Relaxed structures: HfSnSe4

In HfSnSe4, one Se atom in 16 (next to 2 Hf and 1 Sn) was replaced by S or As. All runs used one cell of 24 atoms, in which the atoms and the lattice relaxed.

S substituting for Se (next to 2 Hf and 1 Sn) in HfSnSe4 (P2/m), 1 in 16, relaxed in PBE+D3(BJ) (VASP):
24
Lattice="-5.8899 0 -6.5708 6.09 0 -6.7598 -5.99 -7.507 0.0945" pbc="T T T"
Hf -5.732 -7.451 -13.218
S -4.384 -5.63 -12.16
Se -1.399 -3.774 -11.174
Se -1.42 -0.012 -11.184
Sn 0.124 -1.883 -9.981
Sn -5.927 -5.63 -9.865
Se -4.294 -7.488 -8.767
Se -4.294 -3.772 -8.767
Se -1.441 -5.63 -7.752
Se -1.454 -1.904 -7.712
Se -7.471 -5.63 -7.596
Hf 0.118 -0.021 -6.67
Hf 0.158 -3.81 -6.647
Hf -5.872 -3.732 -6.576
Se 1.678 -1.887 -5.593
Se -4.302 -5.63 -5.534
Se -4.312 -1.866 -5.499
Se -1.52 -3.741 -4.519
Se -7.489 -7.486 -4.414
Sn -5.892 -5.63 -3.257
Sn 0.024 -1.87 -3.316
Se 1.633 -0.012 -2.172
Se -4.357 -3.741 -2.078
Se -1.554 -1.85 -1.047

As substituting for Se (next to 2 Hf and 1 Sn) in HfSnSe4 (P2/m), 1 in 16, relaxed in PBE+D3(BJ) (VASP):
24
Lattice="-6.0173 0 -6.9574 5.707 0 -6.7011 -5.8621 -7.5758 -0.1281" pbc="T T T"
As -4.399 -5.682 -13.379
Se -7.43 -7.339 -11.53
Se -1.928 -3.756 -11.349
Sn -5.276 -5.682 -10.804
Sn -0.308 -1.849 -10.234
Se -4.586 -7.57 -9.034
Se -4.586 -3.794 -9.034
Se -1.803 -1.822 -7.883
Se -1.699 -5.682 -7.779
Se -7.849 -5.682 -7.736
Hf -6.068 -0.178 -7.04
Hf -0.206 -3.61 -6.912
Hf -6.084 -7.566 -6.832
Hf -6.084 -3.798 -6.832
Se -4.479 -1.939 -5.868
Se -4.517 -5.682 -5.819
Se 1.383 -1.849 -5.739
Se -1.413 -4.024 -4.572
Se -1.773 -0.032 -4.52
Sn -6.057 -5.682 -3.489
Sn -0.153 -1.939 -3.405
Se -4.413 -3.732 -2.426
Se 1.449 -0.056 -2.298
Se -1.648 -1.966 -1.054
